Orthorhombic Ca3GeS4 from first principles

The starting structure is a calculated one from the Open Quantum Materials Database.

Method
Structure relaxed by HSE06 in our DFT code. Relaxed separately: r2SCAN (our DFT code) and the machine-learned potential PET-OMat-S.

Computing times, on virtual CPUs of a shared AMD EPYC server
Method | k-points | One run
HSE06 (our DFT code) | 7×3×7 | 2.4 min on 2 CPUs
HSE06 (VASP) | 4×2×4 | not given
r2SCAN (our DFT code) | 7×3×7 | 60 s on 1 CPU
mBJ (VASP) | 7×3×7 | not given
TASK (GPAW) | 7×3×7 | not given
HISS (our DFT code) | 4×2×4 | 85 s on 1 CPU
PET-OMat-S | n/a | under 1 s on 1 CPU
One run is the wall time to compute the 8-atom cell from scratch, at fixed geometry with those k-points, plus any analysis of its bands, orbitals and charges, which differs between methods. Semilocal runs correct the energies, forces and stresses of HSE06 (VASP) for a coarse k-mesh, and a single run's time leaves them out.

The formation energy's elemental references include the S8 molecule.

Structure
The crystal is orthorhombic (Pmm2). Its primitive cell in JSON:
{"lattice_angstrom": [[3.9621, 0.0, 0.0], [0.0, 11.3258, 0.0], [0.0, 0.0, 4.0397]], "species": ["S", "S", "S", "S", "Ca", "Ca", "Ca", "Ge"], "fractional": [[0.5, 0.0, 0.4978], [0.5, 0.5, 0.4116], [0.0, 0.2533, 0.996], [0.0, 0.7467, 0.996], [0.0, 0.0, 0.9981], [0.5, 0.2526, 0.4936], [0.5, 0.7474, 0.4936], [0.0, 0.5, 0.0229]]}

Stability
At 0 K, PBEsol in our DFT code finds no imaginary vibration at the zone centre.

Properties
Property | Method and value
Band gap (eV) | HSE06 gives 1.62, r2SCAN gives 1.35
Formation energy (eV/atom) | HSE06 gives −1.775, r2SCAN gives −1.893, PET-OMat-S gives −1.664
Volume per atom (Å³) | HSE06 gives 22.66, r2SCAN gives 22.66, PET-OMat-S gives 22.94
Bulk modulus (GPa) | PET-OMat-S gives 53
Harmonic-mean hole mass (m_e) | r2SCAN gives 0.68

In HSE06 the gap is nearly direct; the valence edge is mainly S p and Ge s; the conduction edge is mainly Ge p. TASK in the program GPAW disagrees on the harmonic-mean hole mass, giving 0.47 m_e.